Orthorhombic AgAlC4P2N2 from first principles

This crystal was built from AgBC4N4 (P-43m) by replacing 50% of the N by P in an ordered pattern, then replacing B by Al.

Method
The geometry is from PBEsol (our DFT code, 420 eV cutoff) under symmetry constraints. Single-point runs followed with the hybrid HSE06 (our DFT code). Values from the machine-learned potential PET-OMAD-S follow a separate relaxation.

Computing times, on virtual CPUs of a shared AMD EPYC server
Method | k-points | One run
PBEsol (our DFT code) | 4×4×4 | 35 s on 1 CPU
r2SCAN (our DFT code) | 4×4×4 | 29 s on 1 CPU
HSE06 (our DFT code) | 2×2×2 | 28 s on 1 CPU
DD-PBE0 (our DFT code) | 2×2×2 | 33 s on 1 CPU
PET-OMAD-S | n/a | under 1 s on 1 CPU
One run is the wall time to compute the 10-atom cell from scratch, at fixed geometry with those k-points, plus any analysis of its bands, orbitals and charges, which differs between methods. One run of DD-PBE0 (our DFT code) leaves out the run for its permittivity.

The formation energy's elemental references include diamond-cubic C and orthorhombic P.

Properties
Band gap (eV): PBEsol gives 3.20, HSE06 gives 4.26
Formation energy (eV/atom): PBEsol gives 0.732, PET-OMAD-S gives 0.740
Volume per atom (Å³): PBEsol gives 27.06, PET-OMAD-S gives 27.29
Mean electronic permittivity: PBEsol gives 2.80

In PBEsol the gap is direct; the valence edge is mainly C p and P p; the conduction edge is mainly P p and C p. The hybrid DD-PBE0 in our DFT code disagrees on the band gap, giving 5.88 eV. OFR2 in the program VASP has no result, as it failed a test of convergence.

Stability
At 0 K, PBEsol finds a vibration that is very soft or unstable. In PBEsol it is unstable against its elements.

Structure
The crystal is orthorhombic (Cmm2). Its primitive cell in POSCAR format:
AgAlC4P2N2
1.0
6.4631 0 0
0 6.4862 0.4499
0 0.4499 6.4862
Al C P N Ag
1 4 2 2 1
Direct
0.494 0.5 0.5
0.3338 0.3329 0.3329
0.3338 0.6671 0.6671
0.6837 0.6844 0.3156
0.6837 0.3156 0.6844
0.2025 0.2001 0.2001
0.2025 0.7999 0.7999
0.7905 0.7937 0.2063
0.7905 0.2063 0.7937
0.9851 0 0